Relaxed structures: TbAl2Si2

Films of TbAl2Si2 with (11-20) faces were cut to different thicknesses. Each has the bulk's composition, and bare surfaces. The in-plane lattice was held at the bulk's, and all atoms relaxed.

TbAl2Si2 (P-3m1), spin-polarized, relaxed in PBEsol:
{"group": "P-3m1", "cell": {"a": 4.155, "c": 6.553}, "sites": [["Al", "2d", "1/3", "2/3", 0.3569], ["Si", "2d", "1/3", "2/3", 0.7446], ["Tb", "1a", 0, 0, 0]]}

The (11-20) surface of TbAl2Si2 (P-3m1), 4.2 Å film, spin-polarized, relaxed in PBEsol:
10
Lattice="6.5534 0 0 0 7.1974 0 0 0 15.0777" pbc="T T F"
Si 1.71 1.311 6.309
Si 4.843 5.887 6.309
Al 4.148 1.066 6.701
Al 2.405 6.131 6.701
Tb 0 3.599 6.874
Tb 0 0 8.204
Al 2.405 2.532 8.377
Al 4.148 4.665 8.377
Si 4.843 2.288 8.769
Si 1.71 4.909 8.769
